Relaxed structures: IrCo2Al4

One point defect at a time was put into IrCo2Al4: Co-on-Ir antisite; N interstitial. The perfect cell has 28 atoms. Its lattice was held, and the atoms relaxed.

A neutral Co-on-Ir antisite in IrCo2Al4 (R-3m), 28-atom cell, relaxed in r2SCAN:
{"group": "R-3m", "cell": {"a": 8.165, "c": 19.449}, "sites": [["Al", "6c", 0, 0, 0.1284], ["Al", "6c", 0, 0, 0.3844], ["Al", "18h", 0.0023, 0.5012, 0.8691], ["Al", "18h", 0.0055, 0.5027, 0.6175], ["Co", "3a", 0, 0, 0], ["Co", "6c", 0, 0, 0.254], ["Co", "18h", 0.0018, 0.5009, 0.7456], ["Ir", "9e", 0, 0.5, 0]]}

A neutral Co-on-Ir antisite in IrCo2Al4 (R-3m), 28-atom cell, relaxed in PBEsol:
{"group": "R-3m", "cell": {"a": 8.158, "c": 19.407}, "sites": [["Al", "6c", 0, 0, 0.1285], ["Al", "6c", 0, 0, 0.3848], ["Al", "18h", 0.0025, 0.5012, 0.8689], ["Al", "18h", 0.0054, 0.5027, 0.6171], ["Co", "3a", 0, 0, 0], ["Co", "6c", 0, 0, 0.2543], ["Co", "18h", 0.0014, 0.5007, 0.7454], ["Ir", "9e", 0, 0.5, 0]]}

A neutral N interstitial in IrCo2Al4 (R-3m), 28-atom cell, relaxed in r2SCAN:
29
Lattice="4.0826 2.3571 -6.483 -4.0826 2.3571 -6.483 0 4.7141 6.483" pbc="T T T"
Al 0.012 4.705 -10.543
N -1.004 4.119 -9.077
Co 0.121 4.768 -7.866
Al -2.059 3.51 -7.538
Al 2.055 3.488 -7.457
Al -0.021 7.084 -7.457
Ir -2.049 5.859 -6.495
Ir 2.047 5.881 -6.466
Al -0.022 4.686 -5.42
Co 2.009 3.528 -4.977
Co -0.009 7.024 -4.977
Co -2.084 3.495 -4.935
Al -0.041 2.296 -3.951
Al -2.102 5.864 -3.951
Al 2.03 5.87 -3.948
Al 1.934 3.459 -2.582
Al -0.106 6.993 -2.582
Al -1.998 3.545 -2.539
Co 2.005 5.856 -1.579
Co -0.046 2.338 -1.543
Co -2.068 5.839 -1.543
Al -0.016 4.689 -0.961
Ir -0.02 7.058 -0.012
Al 2.035 5.873 0.937
Al -0.022 2.35 0.984
Al -2.045 5.853 0.984
Co 0.012 4.705 1.539
Al -0.026 4.684 3.909
Ir 0.001 4.699 6.439

A neutral N interstitial in IrCo2Al4 (R-3m), 28-atom cell, relaxed in PBEsol:
29
Lattice="4.079 2.355 -6.4689 -4.079 2.355 -6.4689 0 4.7101 6.4689" pbc="T T T"
Al 0.031 4.712 -10.508
N -1.03 4.1 -9.074
Co 0.11 4.758 -7.867
Al -2.058 3.507 -7.508
Al 2.049 3.483 -7.458
Al -0.024 7.075 -7.458
Ir -2.049 5.858 -6.477
Ir 2.035 5.869 -6.459
Al -0.022 4.682 -5.408
Co 2.012 3.528 -4.97
Co -0.005 7.02 -4.97
Co -2.075 3.496 -4.934
Al -0.041 2.295 -3.936
Al -2.098 5.859 -3.936
Al 2.033 5.868 -3.937
Al 1.934 3.471 -2.575
Al -0.093 6.982 -2.575
Al -2 3.54 -2.54
Co 2.001 5.85 -1.565
Co -0.045 2.336 -1.533
Co -2.065 5.835 -1.533
Al -0.02 4.683 -0.962
Ir -0.017 7.049 -0.008
Al -0.023 2.35 0.985
Al -2.041 5.847 0.985
Al 2.037 5.871 0.955
Co 0.011 4.701 1.534
Al -0.024 4.681 3.901
Ir -0.001 4.694 6.43
